Relaxed structures: HgS

The amount of O in HgS was varied, by putting it in place of one S atom in cells of 54, 32 and 16 atoms. In each cell the atoms and the lattice relaxed.

HgS (F-43m), relaxed in rVV10 (Quantum ESPRESSO):
{"group": "F-43m", "cell": {"a": 6.002}, "sites": [["Hg", "4a", 0, 0, 0], ["S", "4c", 0.25, 0.25, 0.25]]}

HgS (F-43m), relaxed in r2SCAN+D4 (our DFT code):
{"group": "F-43m", "cell": {"a": 5.906}, "sites": [["Hg", "4a", 0, 0, 0], ["S", "4c", 0.25, 0.25, 0.25]]}

HgS (F-43m), relaxed in OFR2 (VASP):
{"group": "F-43m", "cell": {"a": 5.908}, "sites": [["Hg", "4a", 0, 0, 0], ["S", "4c", 0.25, 0.25, 0.25]]}

O substituting for S in HgS (F-43m), 3.7% O, relaxed in r2SCAN (our DFT code):
{"group": "F-43m", "cell": {"a": 17.706}, "sites": [["Hg", "4a", 0, 0, 0], ["Hg", "16e", 0.1669, 0.1669, 0.3331], ["Hg", "16e", 0.1748, 0.1748, 0.6748], ["Hg", "24f", 0, 0, 0.3325], ["Hg", "48h", 0.0007, 0.1665, 0.8335], ["O", "4d", 0.25, 0.25, 0.75], ["S", "16e", 0.0834, 0.0834, 0.4166], ["S", "16e", 0.0834, 0.0834, 0.0834], ["S", "24g", 0.0831, 0.25, 0.25], ["S", "48h", 0.0855, 0.0855, 0.7491]]}

O substituting for S in HgS (F-43m), 3.7% O, relaxed in PBEsol (our DFT code):
{"group": "F-43m", "cell": {"a": 17.555}, "sites": [["Hg", "4a", 0, 0, 0], ["Hg", "16e", 0.1668, 0.1668, 0.3332], ["Hg", "16e", 0.1743, 0.1743, 0.6743], ["Hg", "24f", 0, 0, 0.3324], ["Hg", "48h", 0.0006, 0.1665, 0.8335], ["O", "4d", 0.25, 0.25, 0.75], ["S", "16e", 0.0834, 0.0834, 0.4166], ["S", "16e", 0.0834, 0.0834, 0.0834], ["S", "24g", 0.0831, 0.25, 0.25], ["S", "48h", 0.0854, 0.0854, 0.7492]]}

O substituting for S in HgS (F-43m), 3.7% O, relaxed in r2SCAN+D4 (our DFT code):
{"group": "F-43m", "cell": {"a": 17.638}, "sites": [["Hg", "4a", 0, 0, 0], ["Hg", "16e", 0.1669, 0.1669, 0.3331], ["Hg", "16e", 0.1748, 0.1748, 0.6748], ["Hg", "24f", 0, 0, 0.3324], ["Hg", "48h", 0.0007, 0.1664, 0.8336], ["O", "4d", 0.25, 0.25, 0.75], ["S", "16e", 0.0834, 0.0834, 0.4166], ["S", "16e", 0.0834, 0.0834, 0.0834], ["S", "24g", 0.0831, 0.25, 0.25], ["S", "48h", 0.0855, 0.0855, 0.749]]}

O substituting for S in HgS (F-43m), 3.7% O, relaxed in OFR2 (VASP):
{"group": "F-43m", "cell": {"a": 17.647}, "sites": [["Hg", "4a", 0, 0, 0], ["Hg", "16e", 0.167, 0.167, 0.333], ["Hg", "16e", 0.1747, 0.1747, 0.6747], ["Hg", "24f", 0, 0, 0.3325], ["Hg", "48h", 0.0007, 0.1664, 0.8336], ["O", "4d", 0.25, 0.25, 0.75], ["S", "16e", 0.0834, 0.0834, 0.4166], ["S", "16e", 0.0834, 0.0834, 0.0834], ["S", "24g", 0.083, 0.25, 0.25], ["S", "48h", 0.0855, 0.0855, 0.7489]]}

O substituting for S in HgS (F-43m), 3.7% O, relaxed in HSE06 (our DFT code):
{"group": "F-43m", "cell": {"a": 17.665}, "sites": [["Hg", "4a", 0, 0, 0], ["Hg", "16e", 0.1678, 0.1678, 0.3322], ["Hg", "16e", 0.1734, 0.1734, 0.6734], ["Hg", "24f", 0, 0, 0.334], ["Hg", "48h", 0.0004, 0.1664, 0.8336], ["O", "4d", 0.25, 0.25, 0.75], ["S", "16e", 0.0834, 0.0834, 0.0834], ["S", "16e", 0.0838, 0.0838, 0.4162], ["S", "24g", 0.0828, 0.25, 0.25], ["S", "48h", 0.0853, 0.0853, 0.7491]]}

O substituting for S in HgS (F-43m), 6.25% O, relaxed in r2SCAN (our DFT code):
{"group": "I-43m", "cell": {"a": 11.759}, "sites": [["Hg", "8c", 0.1127, 0.1127, 0.1127], ["Hg", "24g", 0.1216, 0.3714, 0.3714], ["O", "2a", 0, 0, 0], ["S", "6b", 0, 0, 0.5], ["S", "24g", 0.0009, 0.2454, 0.7546]]}

O substituting for S in HgS (F-43m), 6.25% O, relaxed in PBEsol (our DFT code):
{"group": "I-43m", "cell": {"a": 11.66}, "sites": [["Hg", "8c", 0.1134, 0.1134, 0.1134], ["Hg", "24g", 0.122, 0.3717, 0.3717], ["O", "2a", 0, 0, 0], ["S", "6b", 0, 0, 0.5], ["S", "24g", 0.0009, 0.2456, 0.7544]]}

O substituting for S in HgS (F-43m), 6.25% O, relaxed in r2SCAN+D4 (our DFT code):
{"group": "I-43m", "cell": {"a": 11.714}, "sites": [["Hg", "8c", 0.1127, 0.1127, 0.1127], ["Hg", "24g", 0.1213, 0.3713, 0.3713], ["O", "2a", 0, 0, 0], ["S", "6b", 0, 0, 0.5], ["S", "24g", 0.0011, 0.2452, 0.7548]]}

O substituting for S in HgS (F-43m), 6.25% O, relaxed in OFR2 (VASP):
{"group": "I-43m", "cell": {"a": 11.72}, "sites": [["Hg", "8c", 0.1128, 0.1128, 0.1128], ["Hg", "24g", 0.1216, 0.3715, 0.3715], ["O", "2a", 0, 0, 0], ["S", "6b", 0, 0, 0.5], ["S", "24g", 0.0009, 0.2454, 0.7546]]}

O substituting for S in HgS (F-43m), 6.25% O, relaxed in HSE06 (our DFT code):
{"group": "I-43m", "cell": {"a": 11.746}, "sites": [["Hg", "8c", 0.1134, 0.1134, 0.1134], ["Hg", "24g", 0.1226, 0.3721, 0.3721], ["O", "2a", 0, 0, 0], ["S", "6b", 0, 0, 0.5], ["S", "24g", 0.0006, 0.2458, 0.7542]]}

O substituting for S in HgS (F-43m), 12.5% O, relaxed in r2SCAN (our DFT code):
{"group": "F-43m", "cell": {"a": 11.675}, "sites": [["Hg", "16e", 0.1241, 0.1241, 0.1241], ["Hg", "16e", 0.1352, 0.1352, 0.6352], ["O", "4d", 0.25, 0.25, 0.75], ["S", "4c", 0.25, 0.25, 0.25], ["S", "24f", 0, 0, 0.2524]]}

O substituting for S in HgS (F-43m), 12.5% O, relaxed in PBEsol (our DFT code):
{"group": "F-43m", "cell": {"a": 11.58}, "sites": [["Hg", "16e", 0.1242, 0.1242, 0.1242], ["Hg", "16e", 0.1345, 0.1345, 0.6345], ["O", "4d", 0.25, 0.25, 0.75], ["S", "4c", 0.25, 0.25, 0.25], ["S", "24f", 0, 0, 0.2522]]}

O substituting for S in HgS (F-43m), 12.5% O, relaxed in rVV10 (Quantum ESPRESSO):
{"group": "F-43m", "cell": {"a": 11.82}, "sites": [["Hg", "16e", 0.1241, 0.1241, 0.1241], ["Hg", "16e", 0.1353, 0.1353, 0.6353], ["O", "4d", 0.25, 0.25, 0.75], ["S", "4c", 0.25, 0.25, 0.25], ["S", "24f", 0, 0, 0.2526]]}

O substituting for S in HgS (F-43m), 12.5% O, relaxed in r2SCAN+D4 (our DFT code):
{"group": "F-43m", "cell": {"a": 11.631}, "sites": [["Hg", "16e", 0.1241, 0.1241, 0.1241], ["Hg", "16e", 0.1352, 0.1352, 0.6352], ["O", "4d", 0.25, 0.25, 0.75], ["S", "4c", 0.25, 0.25, 0.25], ["S", "24f", 0, 0, 0.2526]]}

O substituting for S in HgS (F-43m), 12.5% O, relaxed in OFR2 (VASP):
{"group": "F-43m", "cell": {"a": 11.64}, "sites": [["Hg", "16e", 0.124, 0.124, 0.124], ["Hg", "16e", 0.1352, 0.1352, 0.6352], ["O", "4d", 0.25, 0.25, 0.75], ["S", "4c", 0.25, 0.25, 0.25], ["S", "24f", 0, 0, 0.2527]]}
